Relaxed structures: SnGe

Hydrostatic pressure was applied to SnGe. The atoms and the lattice relaxed at each pressure.

SnGe (F-43m), relaxed in WC (GPAW):
{"group": "F-43m", "cell": {"a": 6.11}, "sites": [["Ge", "4c", 0.25, 0.25, 0.25], ["Sn", "4a", 0, 0, 0]]}

SnGe (F-43m), at 0.5 GPa, relaxed in r2SCAN (VASP):
{"group": "F-43m", "cell": {"a": 6.109}, "sites": [["Ge", "4c", 0.25, 0.25, 0.25], ["Sn", "4a", 0, 0, 0]]}

SnGe (F-43m), at 0.5 GPa, relaxed in PBEsol (Quantum ESPRESSO):
{"group": "F-43m", "cell": {"a": 6.092}, "sites": [["Ge", "4c", 0.25, 0.25, 0.25], ["Sn", "4a", 0, 0, 0]]}

SnGe (F-43m), at 0.5 GPa, relaxed in WC (GPAW):
{"group": "F-43m", "cell": {"a": 6.092}, "sites": [["Ge", "4c", 0.25, 0.25, 0.25], ["Sn", "4a", 0, 0, 0]]}

SnGe (F-43m), at 1 GPa, relaxed in r2SCAN (VASP):
{"group": "F-43m", "cell": {"a": 6.092}, "sites": [["Ge", "4c", 0.25, 0.25, 0.25], ["Sn", "4a", 0, 0, 0]]}

SnGe (F-43m), at 1 GPa, relaxed in WC (GPAW):
{"group": "F-43m", "cell": {"a": 6.074}, "sites": [["Ge", "4c", 0.25, 0.25, 0.25], ["Sn", "4a", 0, 0, 0]]}

SnGe (F-43m), at 1.5 GPa, relaxed in r2SCAN (VASP):
{"group": "F-43m", "cell": {"a": 6.075}, "sites": [["Ge", "4c", 0.25, 0.25, 0.25], ["Sn", "4a", 0, 0, 0]]}

SnGe (F-43m), at 1.5 GPa, relaxed in PBEsol (Quantum ESPRESSO):
{"group": "F-43m", "cell": {"a": 6.056}, "sites": [["Ge", "4c", 0.25, 0.25, 0.25], ["Sn", "4a", 0, 0, 0]]}

SnGe (F-43m), at 1.5 GPa, relaxed in WC (GPAW):
{"group": "F-43m", "cell": {"a": 6.056}, "sites": [["Ge", "4c", 0.25, 0.25, 0.25], ["Sn", "4a", 0, 0, 0]]}

SnGe (F-43m), at 2 GPa, relaxed in r2SCAN (VASP):
{"group": "F-43m", "cell": {"a": 6.059}, "sites": [["Ge", "4c", 0.25, 0.25, 0.25], ["Sn", "4a", 0, 0, 0]]}

SnGe (F-43m), at 2 GPa, relaxed in WC (GPAW):
{"group": "F-43m", "cell": {"a": 6.04}, "sites": [["Ge", "4c", 0.25, 0.25, 0.25], ["Sn", "4a", 0, 0, 0]]}
